Relaxed structures: MnCoNi2B2

In MnCoNi2B2, every Mn atom was replaced by Fe or Pt. Each began in the structure of MnCoNi2B2, and the atoms and the lattice relaxed within its symmetry.

PtCoNi2B2 (Fmm2), spin-polarized, relaxed in PBEsol (VASP):
{"group": "Fmm2", "cell": {"a": 4.357, "b": 7.155, "c": 7.233}, "sites": [["B", "8b", 0.25, 0.25, 0.242], ["Co", "4a", 0, 0, 0.6742], ["Ni", "8c", 0, 0.1706, 0.0016], ["Pt", "4a", 0, 0, 0.3385]]}

PtCoNi2B2 (Fmm2), held on the lattice of MnCoNi2B2, spin-polarized, relaxed in PBEsol (VASP):
{"group": "Fmm2", "cell": {"a": 4.127, "b": 7.165, "c": 6.944}, "sites": [["B", "8b", 0.25, 0.25, 0.2569], ["Co", "4a", 0, 0, 0.3269], ["Ni", "8c", 0, 0.1674, 0.9998], ["Pt", "4a", 0, 0, 0.6596]]}
